Relaxed structures: CrPd3Au

Films of CrPd3Au were cut with (001) or (110) faces. Each has the bulk's composition, and bare surfaces. Indices refer to the conventional cell of the ordered crystal (C2/c). The in-plane lattice was held at the bulk's, and all atoms relaxed.

CrPd3Au (C2/c), spin-polarized, not the ground state, relaxed in r2SCAN:
{"group": "C2/c", "cell": {"a": 4.793, "b": 14.104, "c": 4.784, "beta": 107.5}, "sites": [["Au", "4e", 0, 0.35, 0.75], ["Cr", "4e", 0, 0.1474, 0.75], ["Pd", "4e", 0, 0.0512, 0.25], ["Pd", "4e", 0, 0.2503, 0.25], ["Pd", "4e", 0, 0.4491, 0.25]]}

The (001) surface of CrPd3Au (C2/c), 9.0 Å film, spin-polarized, not the ground state, relaxed in r2SCAN:
20
Lattice="4.794 0 0 -2.397 7.0491 0 0 0 19.7605" pbc="T T F"
Au -0.464 4.91 6.386
Pd 1.963 0.699 6.491
Cr -0.454 2.061 6.512
Pd 1.93 3.502 6.499
Pd 1.933 6.311 6.515
Cr 1.216 4.952 8.714
Pd -1.156 6.319 8.727
Pd 3.635 0.722 8.781
Au 1.238 2.101 8.753
Pd -1.17 3.532 8.755
Pd 0.516 0.73 11.034
Cr 2.938 2.097 11.046
Pd 0.53 3.517 11.005
Au 2.916 4.948 11.008
Pd 0.519 6.327 10.979
Pd 2.221 0.738 13.245
Cr -0.186 4.988 13.249
Pd 2.224 3.547 13.262
Pd 2.192 6.35 13.269
Au -0.176 2.139 13.375

The (110) surface of CrPd3Au (C2/c), 8.6 Å film, spin-polarized, not the ground state, relaxed in r2SCAN:
20
Lattice="4.7849 0.0122 0 -0.7417 7.4085 0 0 0 21.1424" pbc="T T F"
Pd 0.295 0.004 6.73
Au 1.966 6.073 6.877
Pd -0.418 4.775 7.37
Cr 2.026 3.41 7.773
Pd 4.485 2.197 8.137
Pd 2.14 0.812 8.565
Cr 3.684 6.844 9.074
Pd 1.274 5.491 9.521
Au 3.676 4.134 9.956
Pd 1.297 2.818 10.374
Pd 3.72 1.477 10.768
Au 1.342 0.161 11.186
Pd 3.002 6.213 11.621
Cr 0.592 4.859 12.069
Pd 2.878 3.483 12.577
Pd 0.533 2.098 13.006
Cr 2.992 0.885 13.37
Pd -0.091 6.916 13.773
Au 2.311 5.631 14.265
Pd -0.062 4.28 14.413

The (110) surface of CrPd3Au (C2/c), 8.6 Å film, spin-polarized, not the ground state, relaxed in PBEsol:
20
Lattice="4.7527 0 0 -0.7553 7.2742 0 0 0 21.1424" pbc="T T F"
Pd -0.42 7.258 6.744
Au 1.978 5.929 6.901
Pd -0.392 4.667 7.405
Cr 2.032 3.338 7.857
Pd 4.461 2.116 8.17
Pd 2.129 0.78 8.582
Cr 3.655 6.715 9.065
Pd 1.281 5.393 9.519
Au 3.668 4.063 9.968
Pd 1.292 2.774 10.377
Pd 3.681 1.43 10.766
Au 1.306 0.14 11.175
Pd 2.937 6.085 11.623
Cr 0.563 4.763 12.078
Pd 2.844 3.423 12.56
Pd 0.513 2.088 12.972
Cr 2.941 0.866 13.285
Pd -0.143 6.81 13.737
Au 2.24 5.549 14.242
Pd -0.114 4.22 14.399
